Relaxed structures: Pb6S2Se3Te

One point defect at a time was put into Pb6S2Se3Te: Se-on-S antisite (site 1 of 2); Pb vacancy (site 6 of 6). The perfect cell has 36 atoms. Its lattice was held, and the atoms relaxed.

A neutral Se-on-S antisite (site 1 of 2) in Pb6S2Se3Te (P3m1), 36-atom cell, relaxed in r2SCAN:
{"group": "P31m", "cell": {"a": 7.555, "c": 21.362}, "sites": [["Pb", "1a", 0, 0, 0.0106], ["Pb", "1a", 0, 0, 0.4976], ["Pb", "2b", "1/3", "2/3", 0.0095], ["Pb", "2b", "1/3", "2/3", 0.4973], ["Pb", "3c", 0, 0.3333, 0.3306], ["Pb", "3c", 0, 0.34, 0.8221], ["Pb", "3c", 0, 0.6605, 0.6641], ["Pb", "3c", 0, 0.6668, 0.1761], ["S", "1a", 0, 0, 0.2532], ["S", "2b", "1/3", "2/3", 0.2532], ["S", "2b", "1/3", "2/3", 0.7433], ["Se", "1a", 0, 0, 0.7437], ["Se", "3c", 0, 0.3312, 0.5808], ["Se", "3c", 0, 0.334, 0.0925], ["Se", "3c", 0, 0.6661, 0.414], ["Te", "3c", 0, 0.6696, 0.9159]]}

A neutral Se-on-S antisite (site 1 of 2) in Pb6S2Se3Te (P3m1), 36-atom cell, relaxed in PBEsol:
{"group": "P31m", "cell": {"a": 7.459, "c": 21.099}, "sites": [["Pb", "1a", 0, 0, 0.0111], ["Pb", "1a", 0, 0, 0.4972], ["Pb", "2b", "1/3", "2/3", 0.0095], ["Pb", "2b", "1/3", "2/3", 0.4974], ["Pb", "3c", 0, 0.3333, 0.3304], ["Pb", "3c", 0, 0.3407, 0.8218], ["Pb", "3c", 0, 0.6606, 0.6642], ["Pb", "3c", 0, 0.6668, 0.1764], ["S", "1a", 0, 0, 0.2532], ["S", "2b", "1/3", "2/3", 0.2531], ["S", "2b", "1/3", "2/3", 0.7433], ["Se", "1a", 0, 0, 0.7439], ["Se", "3c", 0, 0.3308, 0.5808], ["Se", "3c", 0, 0.3342, 0.0926], ["Se", "3c", 0, 0.666, 0.4139], ["Te", "3c", 0, 0.6703, 0.9159]]}

A neutral Pb vacancy (site 6 of 6) in Pb6S2Se3Te (P3m1), 36-atom cell, relaxed in r2SCAN:
{"group": "P31m", "cell": {"a": 7.555, "c": 21.362}, "sites": [["Pb", "1a", 0, 0, 0.6653], ["Pb", "2b", "1/3", "2/3", 0.1776], ["Pb", "2b", "1/3", "2/3", 0.665], ["Pb", "3c", 0, 0.3316, 0.0137], ["Pb", "3c", 0, 0.3327, 0.4964], ["Pb", "3c", 0, 0.6657, 0.8215], ["Pb", "3c", 0, 0.6704, 0.3271], ["S", "3c", 0, 0.3304, 0.7424], ["S", "3c", 0, 0.3599, 0.2557], ["Se", "1a", 0, 0, 0.4203], ["Se", "2b", "1/3", "2/3", 0.4132], ["Se", "3c", 0, 0.6541, 0.0894], ["Se", "3c", 0, 0.6663, 0.5822], ["Te", "1a", 0, 0, 0.9099], ["Te", "2b", "1/3", "2/3", 0.9157]]}

A neutral Pb vacancy (site 6 of 6) in Pb6S2Se3Te (P3m1), 36-atom cell, relaxed in PBEsol:
{"group": "P31m", "cell": {"a": 7.459, "c": 21.099}, "sites": [["Pb", "1a", 0, 0, 0.6653], ["Pb", "2b", "1/3", "2/3", 0.1775], ["Pb", "2b", "1/3", "2/3", 0.6652], ["Pb", "3c", 0, 0.3297, 0.0133], ["Pb", "3c", 0, 0.3343, 0.4964], ["Pb", "3c", 0, 0.6647, 0.8211], ["Pb", "3c", 0, 0.6731, 0.3271], ["S", "3c", 0, 0.3314, 0.7426], ["S", "3c", 0, 0.3565, 0.2558], ["Se", "1a", 0, 0, 0.4192], ["Se", "2b", "1/3", "2/3", 0.4131], ["Se", "3c", 0, 0.6542, 0.09], ["Se", "3c", 0, 0.6661, 0.5821], ["Te", "1a", 0, 0, 0.9107], ["Te", "2b", "1/3", "2/3", 0.9161]]}
